La3V3Tl2C2 (P-4m2)

This crystal was modelled from Sc3V3Tl2C2 (P-4m2; itself made from Ti3AlC by substitution) by replacing Sc by La.

The geometry is from PBE (VASP, 520 eV cutoff) under symmetry constraints. Values from the machine-learned potential PET-OMat-S and r2SCAN (VASP) follow a separate relaxation.

Computing times, on virtual CPUs of a shared server
Method | k-points | Work | Runs | Total CPU time
PBE (VASP) | 7×7×4 | 5 cells of 10 atoms, relaxed | 30 | 12 h
r2SCAN (VASP) | 7×7×4 | 2 cells of 10 atoms, relaxed | 7 | 4.9 h
PET-OMat-S | n/a | 5 cells of 10 atoms, relaxed, some with phonons and elastic constants | 115 | 0.6 min
This crystal was computed as one of a series. A total includes any relaxation, mostly from another method's geometry, and further runs for band edges, spin states, other properties or references, whose cells and meshes can differ.

A machine-learned potential finds that this structure, once disturbed, distorts and gains at least 95 meV per atom. The formation energy's elemental references include diamond-cubic C. The density of states is a broadened average over interpolated bands, and can be 20% or more from the value at the Fermi level itself. The spins were started parallel, and another order may lie lower.

data_La3V3Tl2C2
_symmetry_space_group_name_H-M 'P-4m2'
_symmetry_Int_Tables_number 115
_cell_length_a 4.749
_cell_length_b 4.749
_cell_length_c 9.462
_cell_angle_alpha 90
_cell_angle_beta 90
_cell_angle_gamma 90
loop_
_atom_site_label
_atom_site_fract_x
_atom_site_fract_y
_atom_site_fract_z
C1 0.5 0.5 0.2043
La1 0.5 0 0.2439
La2 0.5 0.5 0.5
V1 0 0.5 0.2139
V2 0.5 0.5 0
Tl1 0 0 0
Tl2 0 0 0.5

At 0 K, PET-OMat-S finds it unstable, with imaginary vibration at the zone centre (down to 63i cm⁻¹). In PBE it is unstable against its elements.

Property | Method and value
Formation energy (eV/atom) | PBE gives 0.110, PET-OMat-S gives 0.100
Spin moment per atom (μB) | PBE gives 0.57, r2SCAN gives 0.62
Volume per atom (Å³) | PBE gives 21.34, PET-OMat-S gives 21.63, r2SCAN gives 21.46
Density of states at E_F (states/eV per atom) | PBE gives 0.73, r2SCAN gives 0.38

It has no band gap in PBE, and the states at the Fermi level are mainly V d. Local-orbital PBE in the program CP2K has no result, as it didn't converge within the allowed steps.